Crystal record: InSb5Te9 (Cm)

The starting structure is that of Sb2Te3 (R-3m), with 1/6 of the Sb replaced by In in one ordered arrangement.

Method
VASP relaxed the cell in HSE06+D3, with PBE PAW potentials (In_d, Sb_GW, Te_GW), a 450 eV cutoff, Gaussian smearing of 0.1 eV, 25% exact exchange screened at 0.2 1/Å, Pulay mixing, and energies, forces and stresses corrected to twice the k-points along each axis by r2SCAN's change. That geometry also served for r2SCAN+D4 (our DFT code). A copy was also relaxed with r2SCAN+D3(BJ) (our DFT code).

Computing times, on virtual CPUs of a shared AMD EPYC server
Method | k-points | One run
HSE06+D3 (VASP) | 3×3×3 | not given
r2SCAN+D3(BJ) (our DFT code) | 7×7×7 | 3.7 min on 6 CPUs
r2SCAN+D4 (our DFT code) | 7×7×7 | 4.2 min on 4 CPUs
HISS (our DFT code) | 4×4×4 | 3 min on 8 CPUs
One run is the wall time to compute the 15-atom cell from scratch, at fixed geometry with those k-points, plus any analysis of its bands, orbitals and charges, which differs between methods. Semilocal runs correct the energies, forces and stresses of HSE06+D3 (VASP) and HISS (our DFT code) for a coarse k-mesh, and a single run's time leaves them out.

Spin-orbit coupling is left out of the properties listed below, though the crystal holds Sb and Te. HSE06+D3 (VASP): In tests on layered crystals, this functional mostly had a layer's own lattice within 1%, but put the layers 2 to 3% too far apart. The HSE06+D3 k-mesh is coarse, which can put its gap about 0.1 eV off.

Properties
Property | Method and value
Band gap (eV) | HSE06+D3 gives 0.28, r2SCAN+D3(BJ) gives 0.11, r2SCAN+D4 gives 0.08
Formation energy (eV/atom) | r2SCAN+D3(BJ) gives −0.174
Volume per atom (Å³) | HSE06+D3 gives 32.02, r2SCAN+D3(BJ) gives 32.52

Structure
The crystal is monoclinic (Cm). Its primitive cell in POSCAR format:
InSb5Te9
1.0
0 -4.2547 0
10.3129 2.1273 0.0782
1.3449 2.1273 10.9572
In Sb Te
1 5 9
Direct
0.1355 0.8085 0.4624
0.8037 0.8091 0.7984
0.5271 0.1882 0.866
0.8633 0.1926 0.534
0.4679 0.8044 0.1315
0.1962 0.1923 0.2002
0.0463 0.3554 0.7372
0.2857 0.6422 0.9291
0.0016 0.001 0.0022
0.3803 0.3571 0.4035
0.6255 0.6569 0.5941
0.3328 0.0002 0.6654
0.7132 0.3539 0.0725
0.9541 0.6452 0.263
0.6668 0.993 0.3405